Relaxed structures: HgBiAs

Films of HgBiAs with (11-20) faces were cut to different thicknesses. Each has the bulk's composition, and bare surfaces. The in-plane lattice was held at the bulk's, and all atoms relaxed.

HgBiAs (R3m), relaxed in PBEsol:
{"group": "R3m", "cell": {"a": 4.003, "c": 17.454}, "sites": [["As", "3a", 0, 0, 0.2246], ["Bi", "3a", 0, 0, 0.4645], ["Hg", "3a", 0, 0, 0.9971]]}

The (11-20) surface of HgBiAs (R3m), 4.0 Å film, relaxed in PBEsol:
6
Lattice="6.2603 -0.0003 0 -2.5598 6.4443 0 0 0 15.0016" pbc="T T F"
As 2.379 4.463 6.538
Bi 0.087 6.063 6.561
Hg 6.105 0.34 7.509
Hg 4.825 3.562 7.493
Bi 1.367 2.841 8.441
As 3.659 1.241 8.464

The (11-20) surface of HgBiAs (R3m), 6.0 Å film, relaxed in PBEsol:
9
Lattice="6.2603 -0.0003 0 -2.5598 6.4443 0 0 0 17.0033" pbc="T T F"
Hg -1.268 3.317 6.087
As 2.157 4.729 6.481
Bi -0.029 6.322 6.874
As 3.823 1.679 8.502
Bi 1.404 3.026 8.502
Hg 3.684 5.601 8.502
Bi -0.029 6.322 10.129
As 2.157 4.729 10.522
Hg -1.268 3.317 10.916

The (11-20) surface of HgBiAs (R3m), 8.0 Å film, relaxed in PBEsol:
12
Lattice="6.2603 -0.0003 0 -2.5598 6.4443 0 0 0 19.0049" pbc="T T F"
Hg -0.682 2.345 5.938
Bi 2.746 0.518 6.295
As 1.647 4.637 6.328
Hg 3.901 5.779 6.857
As 3.456 1.903 8.569
Bi 1.094 3.327 8.685
Bi 2.373 0.105 10.319
As 2.176 5.125 10.436
Hg 5.181 2.557 12.148
As 2.927 1.415 12.677
Bi 1.466 3.741 12.71
Hg -1.962 5.568 13.066

The (11-20) surface of HgBiAs (R3m), 10.0 Å film, relaxed in PBEsol:
15
Lattice="6.2603 -0.0003 0 -2.5598 6.4443 0 0 0 21.0065" pbc="T T F"
Hg -0.984 2.762 6.109
Bi 2.79 0.374 6.189
As 1.68 4.499 6.192
Hg 3.968 5.597 6.639
As 3.541 1.617 8.55
Bi 1.29 3.254 8.628
Hg 4.862 3.425 10.503
As 2.302 5.037 10.503
Bi -0.121 6.438 10.503
Bi 1.29 3.254 12.378
As 3.541 1.617 12.457
Hg 3.968 5.597 14.367
Bi 2.79 0.374 14.818
As 1.68 4.499 14.815
Hg -0.984 2.762 14.897
